Relaxed structures: Ti2MnTe6

In a sheet of Ti2MnTe6, one Te atom in 18 (next to 2 Mn and 1 Ti) was replaced by Cl or As. All runs used one cell of 27 atoms, in which the atoms and the in-plane lattice relaxed.

A sheet of Ti2MnTe6, spin-polarized, relaxed in r2SCAN:
27
Lattice="8.5837 7.4985 0 -10.7583 3.7637 0 0 0 16.5064" pbc="T T F"
Te -6.458 4.594 6.514
Te 3.576 4.585 6.514
Te 2.851 8.339 6.514
Te -2.856 3.343 6.618
Te -3.581 7.097 6.618
Te 6.452 7.087 6.618
Te 0.688 2.08 6.65
Te -0.037 5.834 6.65
Te -0.762 9.588 6.65
Ti -7.133 2.517 8.239
Ti -7.857 6.271 8.239
Ti 2.176 6.261 8.239
Mn 0 0 8.253
Mn -0.725 3.754 8.253
Ti -4.351 5.001 8.267
Ti 5.683 4.991 8.267
Mn -1.45 7.508 8.253
Ti 4.958 8.745 8.267
Te -1.413 1.674 9.856
Te -8.627 4.175 9.889
Te 1.406 4.166 9.889
Te -2.137 5.428 9.856
Te 0.682 7.92 9.889
Te -2.862 9.182 9.856
Te -5.026 2.924 9.993
Te -5.75 6.678 9.993
Te 4.283 6.668 9.993

A sheet of Ti2MnTe6, spin-polarized, relaxed in HSE06:
27
Lattice="8.5432 7.4469 0 -10.7015 3.7309 0 0 0 16.5064" pbc="T T F"
Te 0.73 2.073 6.528
Te -6.358 4.57 6.531
Te 3.624 4.565 6.531
Te 0.011 5.799 6.528
Te 2.904 8.29 6.531
Te -0.709 9.525 6.528
Te -2.865 3.312 6.633
Te -3.584 7.038 6.633
Te 6.398 7.033 6.633
Ti 2.829 2.479 8.161
Ti 2.109 6.205 8.161
Ti 1.39 9.93 8.161
Mn 0 0 8.253
Ti -3.548 1.247 8.346
Mn -0.719 3.726 8.253
Ti -4.268 4.973 8.346
Mn -1.439 7.452 8.253
Ti -4.987 8.699 8.346
Te -8.556 4.145 9.874
Te 1.426 4.14 9.874
Te 0.707 7.866 9.874
Te -1.45 1.653 9.978
Te -5.063 2.887 9.975
Te -2.169 5.378 9.978
Te -5.782 6.613 9.975
Te 4.2 6.608 9.975
Te -2.888 9.104 9.978

A sheet of Ti2MnTe6, spin-polarized, relaxed in HISS:
27
Lattice="8.6007 7.4847 0 -10.769 3.7446 0 0 0 16.5064" pbc="T T F"
Te 0.763 2.089 6.532
Te 0.04 5.832 6.532
Te -0.683 9.575 6.532
Te -2.897 3.323 6.642
Te -6.405 4.587 6.551
Te 3.642 4.586 6.551
Te -3.62 7.066 6.642
Te 6.426 7.065 6.642
Te 2.919 8.329 6.551
Ti 2.853 2.492 8.171
Ti 2.13 6.235 8.171
Ti 1.407 9.978 8.171
Mn 0 0 8.253
Ti -3.575 1.251 8.335
Mn -0.723 3.743 8.253
Ti -4.298 4.994 8.335
Mn -1.446 7.486 8.253
Ti -5.021 8.737 8.335
Te -8.594 4.164 9.864
Te 1.452 4.163 9.864
Te 0.729 7.906 9.864
Te -1.485 1.655 9.975
Te -5.087 2.9 9.955
Te -2.208 5.398 9.975
Te -5.81 6.643 9.955
Te 4.236 6.642 9.955
Te -2.931 9.141 9.975

Cl substituting for Te (next to 2 Mn and 1 Ti) in a sheet of Ti2MnTe6, 1 in 18, spin-polarized, relaxed in r2SCAN:
27
Lattice="8.5606 7.4754 0 -10.7283 3.7509 0 0 0 16.5064" pbc="T T F"
Te -6.416 4.589 6.491
Te 3.591 4.57 6.491
Te 2.863 8.316 6.534
Te -2.828 3.35 6.574
Te -0.061 5.796 6.599
Te -3.566 7.075 6.614
Te 6.461 7.055 6.574
Te -0.789 9.566 6.599
Cl 0.823 2.1 6.889
Ti -3.482 1.269 8.236
Ti -7.171 2.512 8.19
Ti -7.837 6.25 8.155
Ti 2.118 6.216 8.19
Mn -1.444 7.484 8.236
Mn -0.759 3.768 8.289
Ti -4.313 4.97 8.291
Ti 5.685 4.999 8.291
Mn -2.192 11.189 8.289
Te -1.388 1.673 9.928
Te -5.013 2.894 9.946
Te 1.402 4.149 9.887
Te -8.605 4.164 9.887
Te -2.218 5.526 9.94
Te 4.262 6.665 9.946
Te 0.69 7.896 9.877
Te -2.892 9.014 9.94
Te -5.829 6.638 9.954

Cl substituting for Te (next to 2 Mn and 1 Ti) in a sheet of Ti2MnTe6, 1 in 18, spin-polarized, relaxed in PBEsol:
27
Lattice="8.1554 7.1498 0 -10.2311 3.5996 0 0 0 16.5064" pbc="T T F"
Te -6.164 4.395 6.448
Te 3.379 4.359 6.448
Te -2.655 3.207 6.532
Te -3.371 6.782 6.508
Te 6.194 6.768 6.532
Te 2.69 7.953 6.466
Te -0.111 5.548 6.588
Te -0.805 9.142 6.588
Cl 0.649 1.984 7.007
Ti -3.405 1.201 8.234
Ti -6.851 2.419 8.222
Ti -4.104 4.78 8.22
Ti 5.434 4.768 8.22
Ti 2.006 5.937 8.222
Ti -7.469 5.991 8.216
Mn -1.391 7.165 8.233
Mn -0.691 3.589 8.284
Mn -2.073 10.744 8.284
Te -1.315 1.604 9.933
Te -1.992 5.194 9.885
Te 0.609 7.551 9.937
Te -2.683 8.77 9.885
Te -4.779 2.788 9.995
Te -8.226 3.99 9.974
Te 1.314 3.967 9.974
Te -5.47 6.377 10.007
Te 4.066 6.367 9.995

Cl substituting for Te (next to 2 Mn and 1 Ti) in a sheet of Ti2MnTe6, 1 in 18, spin-polarized, relaxed in HSE06:
27
Lattice="8.4977 7.46 0 -10.6642 3.76 0 0 0 16.5064" pbc="T T F"
Te -6.359 4.602 6.511
Te 3.587 4.562 6.511
Te -0.019 5.767 6.529
Te -0.76 9.6 6.529
Te -2.855 3.354 6.557
Te 6.375 7.025 6.557
Te -3.569 7.07 6.637
Te 2.821 8.304 6.551
Cl 0.851 2.104 6.879
Ti -7.765 6.259 8.146
Ti -3.477 1.268 8.226
Ti -7.176 2.53 8.174
Ti 2.058 6.18 8.174
Mn -1.426 7.484 8.241
Mn -0.762 3.773 8.272
Ti -4.249 4.965 8.319
Ti 5.68 5.01 8.319
Mn -2.191 11.175 8.272
Te -1.398 1.67 9.929
Te -4.988 2.874 9.929
Te 1.417 4.139 9.887
Te -8.53 4.186 9.887
Te -5.804 6.638 9.949
Te 4.216 6.675 9.929
Te 0.715 7.897 9.882
Te -2.27 5.497 10.019
Te -2.948 9.013 10.019

Cl substituting for Te (next to 2 Mn and 1 Ti) in a sheet of Ti2MnTe6, 1 in 18, spin-polarized, relaxed in HISS:
27
Lattice="8.6257 7.4821 0 -10.7912 3.7328 0 0 0 16.5064" pbc="T T F"
Te -6.425 4.586 6.529
Te 3.648 4.572 6.529
Te 0.022 5.766 6.549
Te -0.72 9.61 6.549
Te -2.881 3.341 6.584
Te 6.474 7.047 6.584
Te -3.599 7.06 6.648
Te 2.897 8.315 6.568
Cl 0.887 2.11 6.86
Ti -7.896 6.231 8.13
Ti -3.514 1.26 8.244
Ti 2.111 6.208 8.176
Mn -1.41 7.483 8.234
Ti 1.383 9.978 8.176
Mn -0.766 3.779 8.289
Ti -4.315 4.957 8.305
Ti 5.745 5.013 8.305
Mn -2.191 11.161 8.289
Te -1.428 1.663 9.932
Te -5.049 2.877 9.911
Te 1.459 4.15 9.867
Te -8.614 4.163 9.867
Te -5.891 6.618 9.907
Te 4.289 6.67 9.911
Te 0.758 7.902 9.876
Te -2.313 5.521 10.01
Te -2.978 8.968 10.01

As substituting for Te (next to 2 Mn and 1 Ti) in a sheet of Ti2MnTe6, 1 in 18, spin-polarized, relaxed in r2SCAN:
27
Lattice="8.4993 7.4271 0 -10.6534 3.7289 0 0 0 16.5064" pbc="T T F"
Te 3.517 4.515 6.502
Te -6.427 4.567 6.502
Te 2.835 8.262 6.502
Te -2.768 3.311 6.591
Te -0.053 5.741 6.627
Te -3.554 7.028 6.572
Te 6.445 7.042 6.591
Te -0.784 9.526 6.627
As 0.633 2.051 6.845
Ti -3.528 1.247 8.241
Ti 2.699 2.45 8.21
Ti -7.067 2.496 8.214
Ti 2.152 6.198 8.214
Mn -1.441 7.436 8.231
Mn 0.037 0.068 8.262
Mn -0.658 3.669 8.262
Ti 5.63 4.933 8.26
Ti -4.309 4.965 8.26
Te -1.379 1.662 9.909
Te -8.531 4.119 9.943
Te 1.397 4.146 9.943
Te -2.103 5.382 9.863
Te 0.67 7.844 9.886
Te -2.821 9.097 9.863
Te -4.972 2.895 9.977
Te -5.715 6.611 9.966
Te 4.245 6.608 9.977

As substituting for Te (next to 2 Mn and 1 Ti) in a sheet of Ti2MnTe6, 1 in 18, spin-polarized, relaxed in PBEsol:
27
Lattice="8.0126 7.1134 0 -10.085 3.6189 0 0 0 16.5064" pbc="T T F"
Te -2.58 3.186 6.514
Te 3.269 4.313 6.472
Te -6.136 4.41 6.472
Te -3.334 6.778 6.493
Te 6.114 6.773 6.514
Te 2.626 7.929 6.479
Te -0.11 5.513 6.577
Te -0.813 9.153 6.577
As 0.524 1.957 6.769
Ti -3.323 1.214 8.237
Ti 2.514 2.341 8.248
Ti 5.341 4.745 8.219
Ti -4.052 4.781 8.219
Ti 1.953 5.937 8.246
Mn -1.359 7.159 8.231
Ti 1.26 9.527 8.246
Mn 0.052 0.075 8.263
Mn -0.615 3.527 8.263
Te -1.96 5.193 9.886
Te -2.649 8.761 9.886
Te -1.264 1.611 9.951
Te -4.681 2.81 10.013
Te -8.108 3.983 10.038
Te 1.28 3.976 10.038
Te 4.024 6.34 10.013
Te -5.411 6.377 9.983
Te 0.582 7.534 9.988

As substituting for Te (next to 2 Mn and 1 Ti) in a sheet of Ti2MnTe6, 1 in 18, spin-polarized, relaxed in HSE06:
27
Lattice="8.4827 7.4246 0 -10.6371 3.7328 0 0 0 16.5064" pbc="T T F"
Te 3.56 4.511 6.531
Te -6.372 4.59 6.531
Te -0.005 5.709 6.52
Te 2.808 8.258 6.5
Te -0.751 9.576 6.52
Te -2.819 3.31 6.583
Te -3.567 7.027 6.606
Te 6.38 7.022 6.583
As 0.694 2.063 6.883
Ti 2.821 2.474 8.23
Ti 2.073 6.168 8.167
Mn -1.431 7.439 8.229
Ti 4.917 8.665 8.235
Ti 1.347 9.924 8.167
Mn -10.613 3.749 8.257
Mn -0.69 3.713 8.257
Ti -4.23 4.953 8.312
Ti -4.955 8.705 8.312
Te -1.397 1.659 9.885
Te -5.001 2.868 9.943
Te -8.498 4.132 9.922
Te 1.415 4.145 9.922
Te 4.191 6.62 9.943
Te 0.691 7.849 9.875
Te -2.156 5.355 9.969
Te -5.695 6.616 9.984
Te -2.879 9.104 9.969

As substituting for Te (next to 2 Mn and 1 Ti) in a sheet of Ti2MnTe6, 1 in 18, spin-polarized, relaxed in HISS:
27
Lattice="8.575 7.4752 0 -10.7416 3.7454 0 0 0 16.5064" pbc="T T F"
Te -6.422 4.604 6.541
Te 3.607 4.552 6.541
Te 0.026 5.74 6.521
Te 2.833 8.306 6.52
Te -0.728 9.643 6.521
Te -2.895 3.324 6.574
Te -3.597 7.065 6.631
Te 6.403 7.052 6.574
As 0.771 2.089 7.009
Ti 2.097 6.21 8.167
Ti -7.774 6.258 8.245
Mn -1.425 7.484 8.223
Ti 4.99 8.723 8.221
Ti 1.369 9.978 8.167
Mn -0.75 3.761 8.26
Ti -4.267 4.969 8.305
Ti 5.743 5.015 8.305
Mn -2.184 11.191 8.26
Te -1.439 1.662 9.876
Te -5.046 2.878 9.913
Te -8.579 4.17 9.866
Te 1.443 4.151 9.866
Te 4.241 6.665 9.913
Te 0.723 7.899 9.863
Te -2.231 5.417 9.981
Te -5.728 6.653 9.991
Te -2.942 9.103 9.981
